Crystal record: MgGdEuP2 (Cmc21)

The starting structure is that of Eu2ZnP2 (Cmc21), with the Eu on one of its sites replaced by Gd, and Zn replaced by Mg.

Method
VASP relaxed the atoms and the lattice in PBE+U, with PBE PAW potentials (Mg, P, Eu, Gd), a 520 eV cutoff, Gaussian smearing of 0.1 eV, U = 6 eV on Eu f, U = 6 eV on Gd f and 7×4×7 k-points along the computed cell's own vectors. The spins are collinear and spin–orbit coupling is left out, so no moment has an orbital part. An atom's moment is the part within a sphere round it, so the atoms' moments needn't add up to the cell's. In a test, a search of spin orders like the one below ended with antiparallel spins for three in four known antiferromagnets, and with parallel ones for seven in eight ferromagnets.

Computing times, on virtual CPUs of a shared Intel Xeon server
Method | k-points | Work | Runs | Total CPU time
PBE+U (VASP) | 7×4×7 | 1 cell of 10 atoms, relaxed | 8 | 52 h
A total includes any relaxation, mostly from another method's geometry, and further runs for band edges, spin states, other properties or references, whose cells and meshes can differ.

The PBE+U formation energy is against the pure elements, each relaxed by the same method, and has no fitted corrections. In a test on known compounds, such values lay typically 0.05 eV per atom from measured enthalpies, and over 0.18 in one case of ten. It doesn't show whether the crystal is stable against other compounds.

Structure
The crystal is orthorhombic (Cmc21). Its 10-atom cell in extended XYZ format, in Å:
10
Lattice="4.1287 0 0 0 0 7.7024 2.0644 -7.6229 0" pbc="T T T"
Mg 2.064 -6.172 5.057
Mg 4.129 -1.451 1.205
P 2.064 -6.663 7.664
P 4.129 -0.96 3.813
P 2.064 -2.806 0.656
P 4.129 -4.817 4.507
Eu 2.064 -0.814 6.191
Eu 4.129 -6.809 2.34
Gd 2.064 -3.11 3.437
Gd 4.129 -4.513 7.288

Spin moments in μB, in the same order of atoms:
PBE+U: 0.01 0.01 −0.06 −0.06 −0.06 −0.06 6.78 6.78 7.04 7.04

Results
Property | Method and value
Net spin moment of the 10-atom cell | PBE+U gives 29.81 μB
Formation energy | PBE+U gives −1.012 eV/atom
Volume | PBE+U gives 24.24 Å³ per atom

In PBE+U the state given has parallel spins, and no gap or one of under 0.1 eV. Its spins started with sizes of 7 μB on Eu and 7 μB on Gd. The crystal was first relaxed from a start with parallel spins, and two other patterns of signs were then tried at that geometry. The first state is the one given. The nearest other had antiparallel spins that cancel, and lay 40 meV per atom of Eu or Gd above it. An order that wasn't tried may lie lower. The relaxation kept the symmetry of the atoms and their starting spins. Any distortions of under 0.02 Å were then averaged out.